Relaxed structures: WMoAl10

In WMoAl10, one Al atom in 30 (site 4 of 5) was replaced by Zn or Hg. All runs used one cell of 36 atoms, in which the atoms and the lattice relaxed.

Zn substituting for Al (site 4 of 5) in WMoAl10 (P312), 1 in 30, relaxed in PBEsol (VASP):
{"group": "R32", "cell": {"a": 8.448, "c": 26.438}, "sites": [["Al", "6c", 0, 0, 0.3333], ["Al", "9d", 0, 0.6707, 0], ["Al", "9e", 0, 0.3327, 0.5], ["Al", "9e", 0, 0.6662, 0.5], ["Al", "18f", 0.1067, 0.2192, 0.0825], ["Al", "18f", 0.108, 0.221, 0.75], ["Al", "18f", 0.11, 0.2208, 0.4167], ["Mo", "3b", 0, 0, 0.5], ["Mo", "6c", 0, 0, 0.1666], ["W", "9d", 0, 0.3391, 0], ["Zn", "3a", 0, 0, 0]]}

Hg substituting for Al (site 4 of 5) in WMoAl10 (P312), 1 in 30, relaxed in PBEsol (VASP):
{"group": "R32", "cell": {"a": 8.495, "c": 26.507}, "sites": [["Al", "6c", 0, 0, 0.1665], ["Al", "9d", 0, 0.3327, 0], ["Al", "9d", 0, 0.665, 0], ["Al", "9e", 0, 0.667, 0.5], ["Al", "18f", 0.1068, 0.2205, 0.2498], ["Al", "18f", 0.1081, 0.2233, 0.5839], ["Al", "18f", 0.1097, 0.8893, 0.9169], ["Hg", "3b", 0, 0, 0.5], ["Mo", "3a", 0, 0, 0], ["Mo", "6c", 0, 0, 0.333], ["W", "9e", 0, 0.3453, 0.5]]}
